Trigonal CaSbTe3 from first principles

This crystal was derived from CaPS3 (R-3) by replacing P by Sb, then replacing S by Te.

r2SCAN+D3(BJ): meta-GGA DFT (VASP), gave the structure
HSE06+D3(BJ): hybrid DFT (VASP), at the r2SCAN+D3(BJ) geometry
rev-vdW-DF2: plane-wave DFT (VASP), relaxed for itself

Computing times, on virtual CPUs of a shared Intel Xeon server
Method | k-points | One run
r2SCAN+D3(BJ) (VASP) | 5×5×5 | not given
r2SCAN+D3(BJ) (GPAW) | 5×5×5 | 7.3 min on 8 CPUs
rev-vdW-DF2 (VASP) | 5×5×5 | not given
TASK (GPAW) | 5×5×5 | 6.6 min on 6 CPUs
PBE0-1/3 (VASP) | 3×3×3 | not given
HSE06+D3(BJ) (VASP) | 3×3×3 | not given
One run is the wall time to compute the 10-atom cell from scratch, at fixed geometry with those k-points, plus any analysis of its bands, orbitals and charges, which differs between methods.

Spin-orbit coupling is left out of the properties listed below, though the crystal holds Sb and Te.

Method | Band gap (eV) | Formation energy (eV/atom) | Volume per atom (Å³) | Harmonic-mean electron mass (m_e)
r2SCAN+D3(BJ) | 1.07 | −0.669 | 36.44 | 0.504
HSE06+D3(BJ) | 1.48 | n/a | n/a | n/a
rev-vdW-DF2 | 0.68 | −0.538 | 36.14 | 0.604

In r2SCAN+D3(BJ) the gap is indirect; the valence edge is mainly Te p. PBE0-1/3 typically makes a semiconductor's gap 1.1 eV too wide. The hybrid PBE0-1/3 in the program VASP disagrees on the band gap, giving 2.58 eV. Local-orbital LDA in the program SIESTA disagrees on the volume per atom, giving 33.43 Å³.

The crystal is trigonal (R-3). Its primitive cell in POSCAR format:
CaSbTe3
1.0
-2.1632 -7.493 -3.7467
4.3264 -7.493 0
-2.1632 -7.493 3.7467
Sb Te Ca
2 6 2
Direct
0.5629 0.5629 0.5629
0.4371 0.4371 0.4371
0.7656 0.0629 0.3929
0.2344 0.9371 0.6071
0.0629 0.3929 0.7656
0.9371 0.6071 0.2344
0.3929 0.7656 0.0629
0.6071 0.2344 0.9371
0.8292 0.8292 0.8292
0.1708 0.1708 0.1708